Relaxed structures: AuCuSn2

Films of AuCuSn2 with (11-20) faces were cut to different thicknesses. Each has the bulk's composition, and bare surfaces. Indices refer to the conventional cell of the ordered crystal (P-6m2). The in-plane lattice was held at the bulk's, and all atoms relaxed.

AuCuSn2 (P-6m2), relaxed in PBEsol:
{"group": "P-6m2", "cell": {"a": 4.231, "c": 10.505}, "sites": [["Au", "2g", 0, 0, 0.1353], ["Cu", "2g", 0, 0, 0.3842], ["Sn", "1e", "2/3", "1/3", 0], ["Sn", "1f", "2/3", "1/3", 0.5], ["Sn", "2h", "1/3", "2/3", 0.2706]]}

The (11-20) surface of AuCuSn2 (P-6m2), 4.2 Å film, relaxed in PBEsol:
16
Lattice="10.5053 0 0 0 7.3276 0 0 0 15.1166" pbc="T T F"
Sn 3.069 1.421 6.319
Sn 7.437 1.421 6.319
Sn 0 5.705 6.255
Sn 5.253 6.074 6.43
Cu 4.053 3.763 6.751
Cu 6.452 3.763 6.751
Au 1.466 3.582 7.139
Au 9.04 3.582 7.139
Au 1.466 7.246 7.978
Au 9.04 7.246 7.978
Cu 4.053 0.099 8.366
Cu 6.452 0.099 8.366
Sn 5.253 2.41 8.687
Sn 3.069 5.085 8.797
Sn 7.437 5.085 8.797
Sn 0 2.042 8.862

The (11-20) surface of AuCuSn2 (P-6m2), 6.3 Å film, relaxed in PBEsol:
24
Lattice="10.5053 0 0 0 7.3276 0 0 0 17.2332" pbc="T T F"
Sn 5.253 6.204 6.432
Sn 3.062 1.233 6.522
Sn 7.443 1.233 6.522
Au 1.463 3.57 6.692
Au 9.042 3.57 6.692
Cu 4.049 3.753 6.651
Cu 6.456 3.753 6.651
Sn 0 5.951 6.663
Au 1.478 0.033 8.617
Au 9.027 0.033 8.617
Sn 0 2.298 8.617
Sn 5.253 2.392 8.617
Sn 2.887 5.007 8.617
Sn 7.619 5.007 8.617
Cu 4.077 7.315 8.617
Cu 6.428 7.315 8.617
Au 1.463 3.57 10.541
Au 9.042 3.57 10.541
Cu 4.049 3.753 10.583
Cu 6.456 3.753 10.583
Sn 0 5.951 10.57
Sn 3.062 1.233 10.711
Sn 7.443 1.233 10.711
Sn 5.253 6.204 10.801

The (11-20) surface of AuCuSn2 (P-6m2), 8.5 Å film, relaxed in PBEsol:
32
Lattice="10.5053 0 0 0 7.3276 0 0 0 19.3498" pbc="T T F"
Sn 0 6.047 6.413
Sn 2.977 1.23 6.497
Sn 7.528 1.23 6.497
Au 1.418 3.62 6.621
Au 9.087 3.62 6.621
Sn 5.253 6.131 6.574
Cu 4.024 3.712 6.656
Cu 6.481 3.712 6.656
Au 1.421 0.009 8.514
Au 9.085 0.009 8.514
Sn 5.253 2.373 8.586
Sn 2.811 4.936 8.648
Sn 7.695 4.936 8.648
Sn 0 2.414 8.686
Cu 4.036 7.321 8.681
Cu 6.47 7.321 8.681
Sn 2.811 1.272 10.702
Sn 7.695 1.272 10.702
Cu 4.036 3.657 10.669
Cu 6.47 3.657 10.669
Sn 0 6.078 10.664
Au 1.421 3.673 10.836
Au 9.085 3.673 10.836
Sn 5.253 6.037 10.764
Cu 4.024 0.048 12.694
Cu 6.481 0.048 12.694
Au 1.418 7.284 12.729
Au 9.087 7.284 12.729
Sn 5.253 2.467 12.776
Sn 0 2.383 12.937
Sn 2.977 4.893 12.852
Sn 7.528 4.893 12.852

The (11-20) surface of AuCuSn2 (P-6m2), 10.6 Å film, relaxed in PBEsol:
40
Lattice="10.5053 0 0 0 7.3276 0 0 0 21.4664" pbc="T T F"
Sn 3.033 1.252 6.544
Sn 7.473 1.252 6.544
Sn 0 5.981 6.472
Sn 5.253 6.106 6.633
Au 1.437 3.603 6.665
Au 9.069 3.603 6.665
Cu 4.035 3.707 6.714
Cu 6.47 3.707 6.714
Au 1.417 0.007 8.505
Au 9.088 0.007 8.505
Sn 5.253 2.365 8.642
Sn 2.835 4.966 8.648
Sn 7.671 4.966 8.648
Cu 4.032 0.009 8.713
Cu 6.473 0.009 8.713
Sn 0 2.393 8.662
Sn 2.781 1.214 10.733
Sn 7.724 1.214 10.733
Cu 4.04 3.647 10.733
Cu 6.465 3.647 10.733
Au 1.425 3.7 10.733
Au 9.081 3.7 10.733
Sn 5.253 6.066 10.733
Sn 0 6.19 10.733
Cu 4.032 0.009 12.753
Cu 6.473 0.009 12.753
Sn 0 2.393 12.805
Sn 5.253 2.365 12.825
Sn 2.835 4.966 12.818
Sn 7.671 4.966 12.818
Au 1.417 0.007 12.962
Au 9.088 0.007 12.962
Au 1.437 3.603 14.801
Au 9.069 3.603 14.801
Cu 4.035 3.707 14.752
Cu 6.47 3.707 14.752
Sn 5.253 6.106 14.833
Sn 3.033 1.252 14.923
Sn 7.473 1.252 14.923
Sn 0 5.981 14.994
